Relaxed structures: HfCo2

Biaxial strain was applied to HfCo2 in the (001) plane. Positive strain is tensile. The atoms and the rest of the lattice relaxed, so that the only stress is the imposed one.

HfCo2 (Fd-3m), -0.5% biaxial strain in the (001) plane, spin-polarized, relaxed in PBEsol (GPAW):
{"group": "I4_1/amd", "origin": 2, "cell": {"a": 4.776, "c": 6.818}, "sites": [["Co", "8c", 0, 0, 0], ["Hf", "4b", 0, 0.25, 0.375]]}

HfCo2 (Fd-3m), -1% biaxial strain in the (001) plane, spin-polarized, relaxed in PBEsol (GPAW):
{"group": "I4_1/amd", "origin": 2, "cell": {"a": 4.752, "c": 6.85}, "sites": [["Co", "8c", 0, 0, 0], ["Hf", "4b", 0, 0.25, 0.375]]}

HfCo2 (Fd-3m), -1.5% biaxial strain in the (001) plane, spin-polarized, relaxed in PBEsol (GPAW):
{"group": "I4_1/amd", "origin": 2, "cell": {"a": 4.728, "c": 6.882}, "sites": [["Co", "8c", 0, 0, 0], ["Hf", "4b", 0, 0.25, 0.375]]}
